Relaxed structures: NaLiNb2O6

Hydrostatic pressure was applied to NaLiNb2O6. The atoms and the lattice relaxed at each pressure.

NaLiNb2O6 (R3), relaxed in vdW-DF-C09 (SIESTA):
{"group": "R3", "cell": {"a": 5.35, "c": 13.781}, "sites": [["Li", "3a", 0, 0, 0.2192], ["Na", "3a", 0, 0, 0.7385], ["Nb", "3a", 0, 0, 0.5018], ["Nb", "3a", 0, 0, 0.9983], ["O", "9b", 0.0043, 0.3921, 0.2655], ["O", "9b", 0.0103, 0.5853, 0.7674]]}

NaLiNb2O6 (R3), at 2 GPa, relaxed in vdW-DF-C09 (SIESTA):
{"group": "R3", "cell": {"a": 5.32, "c": 13.709}, "sites": [["Li", "3a", 0, 0, 0.2196], ["Na", "3a", 0, 0, 0.7383], ["Nb", "3a", 0, 0, 0.502], ["Nb", "3a", 0, 0, 0.9983], ["O", "9b", 0.005, 0.3881, 0.2655], ["O", "9b", 0.0109, 0.5882, 0.7672]]}

NaLiNb2O6 (R3), at 4 GPa, relaxed in PBEsol (VASP) (doubtful):
{"group": "R3", "cell": {"a": 5.273, "c": 13.661}, "sites": [["Li", "3a", 0, 0, 0.2162], ["Na", "3a", 0, 0, 0.7371], ["Nb", "3a", 0, 0, 0.5027], ["Nb", "3a", 0, 0, 0.9987], ["O", "9b", 0.0048, 0.3863, 0.266], ["O", "9b", 0.0113, 0.5885, 0.7679]]}

NaLiNb2O6 (R3), at 4 GPa, relaxed in vdW-DF-C09 (SIESTA):
{"group": "R3", "cell": {"a": 5.293, "c": 13.641}, "sites": [["Li", "3a", 0, 0, 0.7802], ["Na", "3a", 0, 0, 0.2617], ["Nb", "3a", 0, 0, 0.0016], ["Nb", "3a", 0, 0, 0.4976], ["O", "9b", 0.0512, 0.3389, 0.0679], ["O", "9b", 0.0876, 0.7428, 0.5663]]}

NaLiNb2O6 (R3), at 8 GPa, relaxed in PBEsol (VASP) (doubtful):
{"group": "R3", "cell": {"a": 5.222, "c": 13.545}, "sites": [["Li", "3a", 0, 0, 0.2169], ["Na", "3a", 0, 0, 0.7364], ["Nb", "3a", 0, 0, 0.5032], ["Nb", "3a", 0, 0, 0.9987], ["O", "9b", 0.0061, 0.3799, 0.266], ["O", "9b", 0.0124, 0.5928, 0.7677]]}

NaLiNb2O6 (R3), at 8 GPa, relaxed in vdW-DF-C09 (SIESTA):
{"group": "R3", "cell": {"a": 5.244, "c": 13.515}, "sites": [["Li", "3a", 0, 0, 0.7801], ["Na", "3a", 0, 0, 0.2624], ["Nb", "3a", 0, 0, 0.0017], ["Nb", "3a", 0, 0, 0.4971], ["O", "9b", 0.0453, 0.3403, 0.0677], ["O", "9b", 0.0842, 0.7384, 0.5664]]}
